TiSnSiO6 (P1)

TiSnSiO6 was modelled from SiO2 (P3121) by replacing 33.3% of the Si by Ti in an ordered pattern, then replacing 50% of the Si by Sn in an ordered pattern.

Our DFT code relaxed the cell in r2SCAN, with our DFT code's soft PAW datasets, plane waves to 500 eV, Gaussian smearing of 0.02 eV. That geometry also served for the hybrid HSE06 (VASP) and TPSS (VASP). A copy was also relaxed with PBEsol (VASP).

Computing times, on virtual CPUs of a shared Intel Xeon (Granite Rapids) server
Method | k-points | One run
r2SCAN (our DFT code) | 6×6×5 | 3.2 min on 1 CPU
r2SCAN (VASP) | 6×6×5 | not given
PBEsol (VASP) | 6×6×5 | not given
TPSS (VASP) | 6×6×5 | not given
HSE06 (VASP) | 4×4×3 | not given
One run is the wall time to compute the 9-atom cell from scratch, at fixed geometry with those k-points, plus any analysis of its bands, orbitals and charges, which differs between methods.

The cell's proportions changed by 39% as it relaxed.

The crystal is triclinic (P1). Its primitive cell in POSCAR format:
TiSnSiO6
1.0
0.4705 -2.22 4.6715
-0.1131 2.989 5.1068
-5.2716 0.6611 -0.1224
O Ti Sn Si
6 1 1 1
Direct
0.6273 0.2217 0.8711
0.9963 0.6612 0.07
0.3302 0.194 0.381
0.6826 0.4899 0.2746
0.9836 0.6492 0.5786
0.358 0.819 0.7949
0.4025 0.5355 0.9844
0.6245 0.9348 0.7123
0.995 0.4946 0.333

Ti has 4 O at 1.77 to 1.95 Å; Si has 4 O at 1.61 to 1.66 Å; Sn has 5 O at 1.95 to 2.21 Å.

At 0 K, PBEsol finds no imaginary vibration at the zone centre.

Band gap (eV): r2SCAN gives 4.07, HSE06 gives 5.21, PBEsol gives 3.30, TPSS gives 3.67
Formation energy (eV/atom): r2SCAN gives −2.568, PBEsol gives −2.445
Volume per atom (Å³): r2SCAN gives 14.59, PBEsol gives 14.66
Harmonic-mean electron mass (m_e): r2SCAN gives 1.213, PBEsol gives 1.050, TPSS gives 1.211

In r2SCAN the gap is indirect; the valence edge is mainly O p. The machine-learned potential MACE-MPA-0 has no result, as it relaxes the crystal to another structure.